Relaxed structures: IrAl3

In IrAl3, every Ir atom was replaced by Cu or Ag. Each began in the structure of IrAl3, and the atoms and the lattice relaxed within its symmetry.

CuAl3 (P63/mmc), unstable to distortion according to a learned potential, relaxed in PBE (VASP):
{"group": "P6_3/mmc", "cell": {"a": 4.354, "c": 7.806}, "sites": [["Al", "2b", 0, 0, 0.25], ["Al", "4f", "1/3", "2/3", 0.5753], ["Cu", "2c", "1/3", "2/3", 0.25]]}

AgAl3 (P63/mmc), unstable to distortion according to a learned potential, relaxed in PBE (VASP):
{"group": "P6_3/mmc", "cell": {"a": 4.573, "c": 8.171}, "sites": [["Ag", "2c", "1/3", "2/3", 0.25], ["Al", "2b", 0, 0, 0.25], ["Al", "4f", "1/3", "2/3", 0.5785]]}

CuAl3 (P63/mmc), held on the lattice of IrAl3, relaxed in PBE (VASP):
{"group": "P6_3/mmc", "cell": {"a": 4.297, "c": 7.793}, "sites": [["Al", "2b", 0, 0, 0.25], ["Al", "4f", "1/3", "2/3", 0.5754], ["Cu", "2c", "1/3", "2/3", 0.25]]}
